Tetragonal YFe2GeP from first principles

The starting structure is a calculated one from the Open Quantum Materials Database.

We optimised the atoms and lattice with plane-wave r2SCAN in VASP, keeping the symmetry. We then ran the hybrid HSE06 (VASP) on the result. For comparison we relaxed it with PBEsol (GPAW) and the machine-learned potential MACE-MPA-0.

Computing times, on virtual CPUs of a shared AMD EPYC server
Method | k-points | One run
r2SCAN (VASP) | 10×10×10 | not given
r2SCAN (GPAW) | 10×10×10 | 1.8 min on 6 CPUs
PBEsol (GPAW) | 10×10×10 | 1.7 min on 2 CPUs
TASK (VASP) | 10×10×10 | not given
SCAN (VASP) | 10×10×10 | not given
HSE06 (VASP) | 8×8×8 | not given
MACE-MPA-0 | n/a | under 1 s on 1 CPU
PBEsol+DMFT (w2dynamics) | 12×12×12 | not given
One run is the wall time to compute the 5-atom cell from scratch, at fixed geometry with those k-points, plus any analysis of its bands, orbitals and charges, which differs between methods. HSE06 (VASP) takes its exact exchange from every second k-point along each axis. DMFT's k-points and times are for primitive cells, which can have fewer atoms, and one run covers its bands and all the iterations of its loop.

The properties listed below are for a state with no moment on Fe. The formation energy's elemental references include orthorhombic P. HSE06 tends to make a metal's bands too wide and its moments too large, so a GGA is often nearer to measurement. The density of states is a broadened average over interpolated bands, and can be 20% or more from the value at the Fermi level itself.

The crystal is tetragonal (I4mm). Its primitive cell in JSON:
{"lattice_angstrom": [[-3.901, 0.0, 0.0], [0.0, 3.901, 0.0], [1.9505, -1.9505, -4.8242]], "species": ["P", "Fe", "Fe", "Ge", "Y"], "fractional": [[0.3614, 0.3614, 0.7228], [0.7601, 0.2601, 0.5202], [0.2601, 0.7601, 0.5202], [0.6312, 0.6312, 0.2624], [0.9987, 0.9987, 0.9974]]}

Method | Formation energy (eV/atom) | Volume per atom (Å³) | Bulk modulus (GPa) | Density of states at E_F (states/eV per atom)
r2SCAN | −0.629 | 14.68 | n/a | 0.52
HSE06 | n/a | n/a | n/a | 0.33
PBEsol | −0.861 | 14.50 | n/a | 0.62
MACE-MPA-0 | −0.741 | 14.74 | 133 | n/a

It has no band gap in r2SCAN, and the states at the Fermi level are mainly Fe d. It has none in HSE06 either. Dynamical mean-field theory (PBEsol+DMFT in w2dynamics; U = 6.6 eV and J = 0.82 eV on Fe d; a static U of 2 eV on P p) describes the paramagnet at 600 K. Such results depend on U and J, and some true Mott insulators stay metals. The paramagnet is a Fermi liquid. It has a mass enhancement of 1.3 and no large unscreened d moment.

At 0 K, MACE-MPA-0 finds no imaginary vibration in a supercell of 40 atoms.